Crystal record: Ca3LuNP2 (Immm)

This crystal was derived from Ca3LaNP2 (Immm) by replacing La by Lu.

Structure relaxed by r2SCAN in the program VASP. Also run on that structure: the hybrid HSE06 (VASP). Relaxed separately: PBEsol (VASP) and the machine-learned potential MACE-MPA-0+D3(BJ).

Computing times, on virtual CPUs of a shared Intel Xeon server
Method | k-points | One run
r2SCAN (VASP) | 6×6×6 | not given
r2SCAN (GPAW) | 6×6×6 | 16 min on 8 CPUs
PBEsol (VASP) | 6×6×6 | not given
r2SCAN+rVV10 (VASP) | 6×6×6 | not given
TASK (VASP) | 6×6×6 | not given
HSEsol (VASP) | 3×3×3 | not given
HSE06 (VASP) | 3×3×3 | not given
MACE-MPA-0+D3(BJ) | n/a | under 1 s on 1 CPU
One run is the wall time to compute the 7-atom cell from scratch, at fixed geometry with those k-points, plus any analysis of its bands, orbitals and charges, which differs between methods.

The formation energy's elemental references include orthorhombic P.

The crystal is orthorhombic (Immm). Its primitive cell in POSCAR format:
Ca3LuNP2
1.0
-4.532 0 0
0 4.5216 0
2.266 -2.2608 -7.4067
N P Ca Lu
1 2 3 1
Direct
0.5 0 0
0.133 0.633 0.2661
0.867 0.367 0.7339
0 0 0
0.3291 0.8291 0.6582
0.6709 0.1709 0.3418
0.5 0.5 0

At 0 K, MACE-MPA-0+D3(BJ) finds it unstable, with imaginary vibration in a supercell of 28 atoms (down to 42i cm⁻¹).

Property | Method and value
Band gap (eV) | r2SCAN gives 0.75, HSE06 gives 1.22, PBEsol gives 0.28
Formation energy (eV/atom) | r2SCAN gives −1.445, PBEsol gives −1.291, MACE-MPA-0+D3(BJ) gives −1.320
Volume per atom (Å³) | r2SCAN gives 21.68, PBEsol gives 21.10, MACE-MPA-0+D3(BJ) gives 20.96
Bulk modulus (GPa) | MACE-MPA-0+D3(BJ) gives 69
Harmonic-mean electron mass (m_e) | r2SCAN gives 0.257
Harmonic-mean hole mass (m_e) | r2SCAN gives 0.27

In r2SCAN the gap is indirect; the valence edge is mainly N p and P p; the conduction edge is mainly Ca d and Lu d.